Relaxed structures: SnSi2C3

In SnSi2C3, one C atom in 12 (next to 1 Si and 3 Sn) was replaced by B or N. All runs used one cell of 24 atoms, in which the atoms and the lattice relaxed.

B substituting for C (next to 1 Si and 3 Sn) in SnSi2C3 (P3m1), 1 in 12, relaxed in PBEsol (GPAW):
{"group": "P3m1", "cell": {"a": 6.477, "c": 8.099}, "sites": [["B", "1a", 0, 0, 0.9696], ["C", "1b", "1/3", "2/3", 0.3522], ["C", "1c", "2/3", "1/3", 0.6676], ["C", "3d", 0.1685, 0.3371, 0.6622], ["C", "3d", 0.336, 0.168, 0.3603], ["C", "3d", 0.5007, 0.0015, 0.9718], ["Si", "1a", 0, 0, 0.7319], ["Si", "1c", "2/3", "1/3", 0.4338], ["Si", "3d", 0.1677, 0.3355, 0.429], ["Si", "3d", 0.5002, 0.0003, 0.7411], ["Sn", "1b", "1/3", "2/3", 0.0814], ["Sn", "3d", 0.3347, 0.1673, 0.0901]]}

N substituting for C (next to 1 Si and 3 Sn) in SnSi2C3 (P3m1), 1 in 12, relaxed in PBEsol (GPAW):
{"group": "P3m1", "cell": {"a": 6.458, "c": 7.991}, "sites": [["C", "1b", "1/3", "2/3", 0.3597], ["C", "1c", "2/3", "1/3", 0.665], ["C", "3d", 0.0012, 0.5006, 0.9713], ["C", "3d", 0.166, 0.332, 0.6678], ["C", "3d", 0.3315, 0.1657, 0.3574], ["N", "1a", 0, 0, 0.9659], ["Si", "1a", 0, 0, 0.7377], ["Si", "1c", "2/3", "1/3", 0.4281], ["Si", "3d", 0.1666, 0.3332, 0.4308], ["Si", "3d", 0.5002, 0.0004, 0.7394], ["Sn", "1b", "1/3", "2/3", 0.0867], ["Sn", "3d", 0.3366, 0.1683, 0.0856]]}
